Crystal record: SrPbO2 (P-3m1)

SrPbO2 was modelled from BaO (P63/mmc) by making a 2 + 2 superlattice of Ba and Sr (0001) planes, then replacing Ba by Pb.

Structure relaxed by HSE06 in our DFT code. Relaxed separately: r2SCAN (our DFT code) and the machine-learned potential MACE-MPA-0.

Computing times, on virtual CPUs of a shared AMD EPYC server
Method | k-points | One run
HSE06 (our DFT code) | 9×9×2 | 69 s on 2 CPUs
r2SCAN (our DFT code) | 9×9×2 | 29 s on 1 CPU
r2SCAN+rVV10 (VASP) | 9×9×2 | not given
MGGAC (VASP) | 9×9×2 | not given
DSH (VASP) | 5×5×1 | not given
MACE-MPA-0 | n/a | under 1 s on 1 CPU
One run is the wall time to compute the 8-atom cell from scratch, at fixed geometry with those k-points, plus any analysis of its bands, orbitals and charges, which differs between methods. One run of DSH (VASP) leaves out the run for its permittivity.

A machine-learned potential finds that this structure, once disturbed, distorts and gains at least 67 meV per atom. Spin-orbit coupling is left out of the properties listed below, though the crystal holds Pb.

The crystal is trigonal (P-3m1). Its primitive cell in POSCAR format:
SrPbO2
1.0
3.566 0 0
-1.783 3.0883 0
0 0 12.4873
O Sr Pb
4 2 2
Direct
0 0 0.0059
0 0 0.4941
0 0 0.25
0 0 0.75
0.6667 0.3333 0.1258
0.3333 0.6667 0.3742
0.6667 0.3333 0.6237
0.3333 0.6667 0.8763

Sr has 6 O at 2.55 to 2.58 Å; Pb has 6 O at 2.59 to 2.62 Å.

At 0 K, PBEsol in our DFT code finds no imaginary vibration at the zone centre, though MACE-MPA-0 finds it unstable, with imaginary vibration in a supercell of 32 atoms (down to 70i cm⁻¹).

Property | HSE06 | r2SCAN | MACE-MPA-0
Band gap (eV) | 1.62 | 1.23 | n/a
Formation energy (eV/atom) | −1.693 | −1.932 | −1.916
Volume per atom (Å³) | 17.19 | 17.23 | 17.86
Bulk modulus (GPa) | n/a | n/a | 77
Harmonic-mean electron mass (m_e) | n/a | 0.534 | n/a
Harmonic-mean hole mass (m_e) | n/a | 0.85 | n/a

In HSE06 the gap is direct. Local-orbital PBEsol in the program CP2K disagrees on the band gap, giving 0.73 eV. The hybrid DSH in the program VASP disagrees on the band gap, giving 2.11 eV.